MoNbN2 (P3m1)

This crystal was built from TiNbN2 (P3m1; itself made from NbN by substitution) by replacing Ti by Mo.

Method
VASP relaxed the cell in LDA, with PBE PAW potentials (N, Nb_sv, Mo_sv), a 520 eV cutoff, Gaussian smearing of 0.1 eV. A copy was also relaxed with the machine-learned potential MACE-MPA-0.

Computing times, on virtual CPUs of a shared server
Method | k-points | One run
LDA (VASP) | 14×14×7 | 95 s on 1 CPU
MACE-MPA-0 | n/a | under 1 s on 1 CPU
One run is the wall time to compute the 4-atom cell from scratch, at fixed geometry with those k-points, plus any analysis of its bands, orbitals and charges, which differs between methods.

A machine-learned potential finds that this structure, once disturbed, distorts and gains at least 58 meV per atom. The Fermi velocity is from interpolated bands, which at times puts it 10 to 20% too low. The density of states is a broadened average over interpolated bands, and can be 20% or more from the value at the Fermi level itself.

Properties
Property | LDA | MACE-MPA-0
Formation energy (eV/atom) | −0.788 | −0.531
Volume per atom (Å³) | 12.14 | 12.54
Bulk modulus (GPa) | n/a | 187
Density of states at E_F (states/eV per atom) | 0.61 | n/a
Mean Fermi velocity (10⁵ m/s) | 3.3 | n/a

It has no band gap in LDA, and the states at the Fermi level are mainly Mo d and Nb d.

Stability
At 0 K, MACE-MPA-0 finds no imaginary vibration in a supercell of 16 atoms.

Structure
The crystal is trigonal (P3m1). Its primitive cell in JSON:
{"lattice_angstrom": [[3.0788, 0.0, 0.0], [-1.5394, 2.6663, 0.0], [0.0, 0.0, 5.9173]], "species": ["N", "N", "Mo", "Nb"], "fractional": [[0.3333, 0.6667, 0.3532], [0.6667, 0.3333, 0.8609], [0.3333, 0.6667, 0.0273], [0.6667, 0.3333, 0.5286]]}